Relaxed structures: Sr4SiGeO8

Shear strain was applied to Sr4SiGeO8 between [100] and [001]. The strain is the decrease of the right angle between them, in hundredths of a radian. Indices refer to the conventional cell of the ordered crystal (F222). Only the atoms relaxed in the strained cells.

Sr4SiGeO8 (F222), relaxed in r2SCAN+SOC:
{"group": "F222", "cell": {"a": 6.496, "b": 10.324, "c": 13.005}, "sites": [["Ge", "4b", 0, 0, 0.5], ["O", "16k", 0.1014, 0.1515, 0.8169], ["O", "16k", 0.1599, 0.1061, 0.4303], ["Si", "4d", 0.25, 0.25, 0.75], ["Sr", "8f", 0, 0.1855, 0], ["Sr", "8i", 0.25, 0.0637, 0.25]]}

Sr4SiGeO8 (F222), relaxed in B3LYP:
{"group": "F222", "cell": {"a": 6.555, "b": 10.471, "c": 13.067}, "sites": [["Ge", "4b", 0, 0, 0.5], ["O", "16k", 0.1024, 0.1525, 0.8165], ["O", "16k", 0.1598, 0.1051, 0.4307], ["Si", "4d", 0.25, 0.25, 0.75], ["Sr", "8f", 0, 0.1868, 0], ["Sr", "8i", 0.25, 0.0626, 0.25]]}

Sr4SiGeO8 (F222), +0.75% shear strain between [100] and [001], relaxed in HSE06:
{"group": "C2", "cell": {"a": 6.502, "b": 10.356, "c": 7.237, "beta": 116.26}, "sites": [["Ge", "2a", 0, 0.5007, 0], ["O", "4c", 0.0828, 0.1509, 0.3668], ["O", "4c", 0.0913, 0.6065, 0.8612], ["O", "4c", 0.214, 0.3474, 0.6341], ["O", "4c", 0.2284, 0.3952, 0.1394], ["Si", "2b", 0, 0.2493, 0.5], ["Sr", "2a", 0, 0.1872, 0], ["Sr", "2a", 0, 0.8141, 0], ["Sr", "2b", 0, 0.562, 0.5], ["Sr", "2b", 0, 0.9367, 0.5]]}

Sr4SiGeO8 (F222), +0.75% shear strain between [100] and [001], relaxed in PBEsol:
{"group": "C2", "cell": {"a": 6.476, "b": 10.289, "c": 7.206, "beta": 116.27}, "sites": [["Ge", "2a", 0, 0.5008, 0], ["O", "4c", 0.0841, 0.1493, 0.3662], ["O", "4c", 0.0923, 0.6084, 0.8603], ["O", "4c", 0.216, 0.3489, 0.6349], ["O", "4c", 0.2302, 0.3934, 0.1404], ["Si", "2b", 0, 0.2492, 0.5], ["Sr", "2a", 0, 0.1868, 0], ["Sr", "2a", 0, 0.8147, 0], ["Sr", "2b", 0, 0.5622, 0.5], ["Sr", "2b", 0, 0.9364, 0.5]]}

Sr4SiGeO8 (F222), +0.75% shear strain between [100] and [001], relaxed in r2SCAN:
{"group": "C2", "cell": {"a": 6.496, "b": 10.324, "c": 7.247, "beta": 116.2}, "sites": [["Ge", "2a", 0, 0.5008, 0], ["O", "4c", 0.0833, 0.1506, 0.3668], ["O", "4c", 0.0915, 0.607, 0.861], ["O", "4c", 0.2144, 0.3476, 0.6343], ["O", "4c", 0.2287, 0.3948, 0.1398], ["Si", "2b", 0, 0.2491, 0.5], ["Sr", "2a", 0, 0.1863, 0], ["Sr", "2a", 0, 0.8152, 0], ["Sr", "2b", 0, 0.5629, 0.5], ["Sr", "2b", 0, 0.9356, 0.5]]}

Sr4SiGeO8 (F222), +0.75% shear strain between [100] and [001], relaxed in r2SCAN+SOC:
{"group": "C2", "cell": {"a": 6.496, "b": 10.324, "c": 7.247, "beta": 116.2}, "sites": [["Ge", "2a", 0, 0.5009, 0], ["O", "4c", 0.0833, 0.1505, 0.3668], ["O", "4c", 0.0915, 0.6071, 0.861], ["O", "4c", 0.2144, 0.3476, 0.6343], ["O", "4c", 0.2287, 0.3949, 0.1398], ["Si", "2b", 0, 0.2491, 0.5], ["Sr", "2a", 0, 0.1864, 0], ["Sr", "2a", 0, 0.8153, 0], ["Sr", "2b", 0, 0.5628, 0.5], ["Sr", "2b", 0, 0.9355, 0.5]]}

Sr4SiGeO8 (F222), +0.75% shear strain between [100] and [001], relaxed in B3LYP:
{"group": "C2", "cell": {"a": 6.555, "b": 10.471, "c": 7.288, "beta": 116.3}, "sites": [["Ge", "2a", 0, 0.5006, 0], ["O", "4c", 0.0825, 0.1518, 0.3675], ["O", "4c", 0.0916, 0.6059, 0.8618], ["O", "4c", 0.2132, 0.3467, 0.6333], ["O", "4c", 0.2282, 0.3956, 0.1388], ["Si", "2b", 0, 0.2493, 0.5], ["Sr", "2a", 0, 0.1873, 0], ["Sr", "2a", 0, 0.8138, 0], ["Sr", "2b", 0, 0.562, 0.5], ["Sr", "2b", 0, 0.9369, 0.5]]}

Sr4SiGeO8 (F222), +1.5% shear strain between [100] and [001], relaxed in HSE06:
{"group": "C2", "cell": {"a": 6.503, "b": 10.356, "c": 7.215, "beta": 115.92}, "sites": [["Ge", "2a", 0, 0.5014, 0], ["O", "4c", 0.0842, 0.1501, 0.3673], ["O", "4c", 0.0925, 0.6073, 0.8615], ["O", "4c", 0.2131, 0.3466, 0.6346], ["O", "4c", 0.2276, 0.396, 0.1398], ["Si", "2b", 0, 0.2485, 0.5], ["Sr", "2a", 0, 0.1879, 0], ["Sr", "2a", 0, 0.8147, 0], ["Sr", "2b", 0, 0.5614, 0.5], ["Sr", "2b", 0, 0.9361, 0.5]]}

Sr4SiGeO8 (F222), +1.5% shear strain between [100] and [001], relaxed in PBEsol:
{"group": "C2", "cell": {"a": 6.476, "b": 10.289, "c": 7.184, "beta": 115.93}, "sites": [["Ge", "2a", 0, 0.5015, 0], ["O", "4c", 0.0856, 0.1485, 0.3666], ["O", "4c", 0.0935, 0.6092, 0.8606], ["O", "4c", 0.215, 0.348, 0.6354], ["O", "4c", 0.2294, 0.3943, 0.1408], ["Si", "2b", 0, 0.2484, 0.5], ["Sr", "2a", 0, 0.1875, 0], ["Sr", "2a", 0, 0.8154, 0], ["Sr", "2b", 0, 0.5615, 0.5], ["Sr", "2b", 0, 0.9356, 0.5]]}

Sr4SiGeO8 (F222), +1.5% shear strain between [100] and [001], relaxed in r2SCAN:
{"group": "C2", "cell": {"a": 6.496, "b": 10.324, "c": 7.225, "beta": 115.85}, "sites": [["Ge", "2a", 0, 0.5017, 0], ["O", "4c", 0.0849, 0.1496, 0.3674], ["O", "4c", 0.0928, 0.608, 0.8613], ["O", "4c", 0.2134, 0.3466, 0.6349], ["O", "4c", 0.2278, 0.3958, 0.1402], ["Si", "2b", 0, 0.2482, 0.5], ["Sr", "2a", 0, 0.1872, 0], ["Sr", "2a", 0, 0.8161, 0], ["Sr", "2b", 0, 0.562, 0.5], ["Sr", "2b", 0, 0.9348, 0.5]]}

Sr4SiGeO8 (F222), +1.5% shear strain between [100] and [001], relaxed in r2SCAN+SOC:
{"group": "C2", "cell": {"a": 6.496, "b": 10.324, "c": 7.225, "beta": 115.85}, "sites": [["Ge", "2a", 0, 0.5017, 0], ["O", "4c", 0.0849, 0.1496, 0.3674], ["O", "4c", 0.0928, 0.608, 0.8613], ["O", "4c", 0.2134, 0.3466, 0.6349], ["O", "4c", 0.2277, 0.3958, 0.1402], ["Si", "2b", 0, 0.2482, 0.5], ["Sr", "2a", 0, 0.1872, 0], ["Sr", "2a", 0, 0.8161, 0], ["Sr", "2b", 0, 0.562, 0.5], ["Sr", "2b", 0, 0.9348, 0.5]]}

Sr4SiGeO8 (F222), +1.5% shear strain between [100] and [001], relaxed in B3LYP:
{"group": "C2", "cell": {"a": 6.555, "b": 10.471, "c": 7.266, "beta": 115.95}, "sites": [["Ge", "2a", 0, 0.5012, 0], ["O", "4c", 0.0838, 0.151, 0.3679], ["O", "4c", 0.0927, 0.6066, 0.862], ["O", "4c", 0.2123, 0.3459, 0.6338], ["O", "4c", 0.2274, 0.3964, 0.1391], ["Si", "2b", 0, 0.2487, 0.5], ["Sr", "2a", 0, 0.1879, 0], ["Sr", "2a", 0, 0.8143, 0], ["Sr", "2b", 0, 0.5615, 0.5], ["Sr", "2b", 0, 0.9364, 0.5]]}

Sr4SiGeO8 (F222), +2.25% shear strain between [100] and [001], relaxed in HSE06:
{"group": "C2", "cell": {"a": 6.503, "b": 10.356, "c": 7.194, "beta": 115.57}, "sites": [["Ge", "2a", 0, 0.5021, 0], ["O", "4c", 0.0855, 0.1492, 0.3677], ["O", "4c", 0.0936, 0.6081, 0.8617], ["O", "4c", 0.2121, 0.3458, 0.6352], ["O", "4c", 0.2267, 0.3969, 0.1402], ["Si", "2b", 0, 0.2478, 0.5], ["Sr", "2a", 0, 0.1885, 0], ["Sr", "2a", 0, 0.8153, 0], ["Sr", "2b", 0, 0.5607, 0.5], ["Sr", "2b", 0, 0.9355, 0.5]]}

Sr4SiGeO8 (F222), +2.25% shear strain between [100] and [001], relaxed in PBEsol:
{"group": "C2", "cell": {"a": 6.477, "b": 10.289, "c": 7.163, "beta": 115.58}, "sites": [["Ge", "2a", 0, 0.5023, 0], ["O", "4c", 0.087, 0.1476, 0.3671], ["O", "4c", 0.0947, 0.6101, 0.8609], ["O", "4c", 0.214, 0.3471, 0.636], ["O", "4c", 0.2284, 0.3952, 0.1412], ["Si", "2b", 0, 0.2476, 0.5], ["Sr", "2a", 0, 0.1883, 0], ["Sr", "2a", 0, 0.8161, 0], ["Sr", "2b", 0, 0.5608, 0.5], ["Sr", "2b", 0, 0.9349, 0.5]]}

Sr4SiGeO8 (F222), +2.25% shear strain between [100] and [001], relaxed in r2SCAN:
{"group": "C2", "cell": {"a": 6.496, "b": 10.324, "c": 7.204, "beta": 115.51}, "sites": [["Ge", "2a", 0, 0.5026, 0], ["O", "4c", 0.0864, 0.1487, 0.3679], ["O", "4c", 0.0941, 0.6089, 0.8617], ["O", "4c", 0.2123, 0.3457, 0.6356], ["O", "4c", 0.2268, 0.3968, 0.1407], ["Si", "2b", 0, 0.2474, 0.5], ["Sr", "2a", 0, 0.188, 0], ["Sr", "2a", 0, 0.8168, 0], ["Sr", "2b", 0, 0.5612, 0.5], ["Sr", "2b", 0, 0.934, 0.5]]}

Sr4SiGeO8 (F222), +2.25% shear strain between [100] and [001], relaxed in r2SCAN+SOC:
{"group": "C2", "cell": {"a": 6.496, "b": 10.324, "c": 7.203, "beta": 115.51}, "sites": [["Ge", "2a", 0, 0.5026, 0], ["O", "4c", 0.0864, 0.1487, 0.3679], ["O", "4c", 0.094, 0.6089, 0.8617], ["O", "4c", 0.2123, 0.3456, 0.6356], ["O", "4c", 0.2268, 0.3968, 0.1406], ["Si", "2b", 0, 0.2474, 0.5], ["Sr", "2a", 0, 0.188, 0], ["Sr", "2a", 0, 0.8169, 0], ["Sr", "2b", 0, 0.5612, 0.5], ["Sr", "2b", 0, 0.934, 0.5]]}

Sr4SiGeO8 (F222), +2.25% shear strain between [100] and [001], relaxed in B3LYP:
{"group": "C2", "cell": {"a": 6.555, "b": 10.471, "c": 7.244, "beta": 115.61}, "sites": [["Ge", "2a", 0, 0.5018, 0], ["O", "4c", 0.085, 0.1503, 0.3682], ["O", "4c", 0.0937, 0.6074, 0.8622], ["O", "4c", 0.2114, 0.3452, 0.6342], ["O", "4c", 0.2266, 0.3972, 0.1395], ["Si", "2b", 0, 0.248, 0.5], ["Sr", "2a", 0, 0.1884, 0], ["Sr", "2a", 0, 0.8148, 0], ["Sr", "2b", 0, 0.5609, 0.5], ["Sr", "2b", 0, 0.9359, 0.5]]}
